Ti5Ni15B (P4/mmm)

The starting structure is that of Sc5Rh15B (P4/mmm), with Rh replaced by Ni, and Sc replaced by Ti.

VASP relaxed the atoms and the lattice in PBE, with PBE PAW potentials (B, Ti_pv, Ni_pv), a 520 eV cutoff, Gaussian smearing of 0.1 eV and 7×7×2 k-points along the computed cell's own vectors. The spins are collinear and spin–orbit coupling is left out, so no moment has an orbital part. An atom's moment is the part within a sphere round it, so the atoms' moments needn't add up to the cell's.

Computing times, on virtual CPUs of a shared Intel Xeon server
Method | k-points | Work | Runs | Total CPU time
PBE (VASP) | 7×7×2 | 1 cell of 21 atoms, relaxed | 2 | 3 h
A total includes any relaxation, mostly from another method's geometry, and further runs for band edges, spin states, other properties or references, whose cells and meshes can differ.

A machine-learned potential finds that the relaxed structure, once disturbed, distorts and gains about 51 meV per atom or more. The PBE formation energy is against the pure elements, each relaxed by the same method, and has no fitted corrections. In a test on known compounds, such values lay typically 0.05 eV per atom from measured enthalpies, and over 0.18 in one case of ten. It doesn't show whether the crystal is stable against other compounds.

The crystal is tetragonal (P4/mmm). Its 21-atom cell in fractional coordinates:
a, b, c = 3.694, 3.694, 17.889 Å; α, β, γ = 90°, 90°, 90°
B 0.5 0.5 0
Ti 0 0 0.8932
Ti 0 0 0.1068
Ti 0 0 0.3046
Ti 0 0 0.5
Ti 0 0 0.6954
Ni 0.5 0.5 0.8895
Ni 0.5 0.5 0.1105
Ni 0.5 0.5 0.304
Ni 0.5 0.5 0.5
Ni 0.5 0.5 0.696
Ni 0.5 0 0
Ni 0.5 0 0.2061
Ni 0.5 0 0.4021
Ni 0.5 0 0.5979
Ni 0.5 0 0.7939
Ni 0 0.5 0
Ni 0 0.5 0.2061
Ni 0 0.5 0.4021
Ni 0 0.5 0.5979
Ni 0 0.5 0.7939

Spin moments in μB, in the same order of atoms:
PBE: 0.00 0.07 0.07 0.02 0.00 0.02 0.06 0.06 0.00 0.00 0.00 0.09 0.01 0.00 0.00 0.01 0.09 0.01 0.00 0.00 0.01

Net spin moment of the 21-atom cell: PBE gives 0.56 μB
Formation energy: PBE gives −0.379 eV/atom
Volume: PBE gives 11.63 Å³ per atom

In PBE the state given has no atom with a moment of 0.1 μB or more, and no gap or one of under 0.1 eV. Its spins started with sizes of 1.5 μB on Ni. The crystal was relaxed from a start with parallel spins. No antiparallel start was tried, and one might keep its moments. The relaxation kept the symmetry of the atoms and their starting spins. Any distortions of under 0.02 Å were then averaged out.